Relaxed structures: FeCo2F6

In FeCo2F6, one Co atom in 6 was replaced by Al or Cu. All runs used one cell of 27 atoms, in which the atoms and the lattice relaxed.

FeCo2F6 (P-31m), spin-polarized, relaxed in PBEsol:
{"group": "P-31m", "cell": {"a": 4.938, "c": 4.743}, "sites": [["Co", "2c", "1/3", "2/3", 0], ["F", "6k", 0, 0.327, 0.2485], ["Fe", "1b", 0, 0, 0.5]]}

Al substituting for Co in FeCo2F6 (P-31m), 1 in 6, spin-polarized, relaxed in PBEsol:
{"group": "R32", "cell": {"a": 8.585, "c": 14.265}, "sites": [["Al", "3b", 0, 0, 0.5], ["Co", "6c", 0, 0, 0.1656], ["Co", "9e", 0, 0.3472, 0.5], ["F", "18f", 0.0947, 0.8728, 0.7493], ["F", "18f", 0.0996, 0.2023, 0.4269], ["F", "18f", 0.1073, 0.2229, 0.0832], ["Fe", "9d", 0, 0.6699, 0]]}

Al substituting for Co in FeCo2F6 (P-31m), 1 in 6, spin-polarized, relaxed in HSE06 (doubtful):
{"group": "R32", "cell": {"a": 9.004, "c": 13.578}, "sites": [["Al", "3b", 0, 0, 0.5], ["Co", "6c", 0, 0, 0.1693], ["Co", "9e", 0, 0.3347, 0.5], ["F", "18f", 0.0963, 0.9024, 0.4251], ["F", "18f", 0.102, 0.8782, 0.7506], ["F", "18f", 0.1095, 0.2196, 0.0897], ["Fe", "9d", 0, 0.6712, 0]]}

Cu substituting for Co in FeCo2F6 (P-31m), 1 in 6, spin-polarized, relaxed in PBEsol:
{"group": "R32", "cell": {"a": 8.602, "c": 14.107}, "sites": [["Co", "6c", 0, 0, 0.1644], ["Co", "9e", 0, 0.3421, 0.5], ["Cu", "3b", 0, 0, 0.5], ["F", "18f", 0.0988, 0.548, 0.0849], ["F", "18f", 0.1042, 0.8833, 0.7495], ["F", "18f", 0.1074, 0.558, 0.7501], ["Fe", "9d", 0, 0.6594, 0]]}
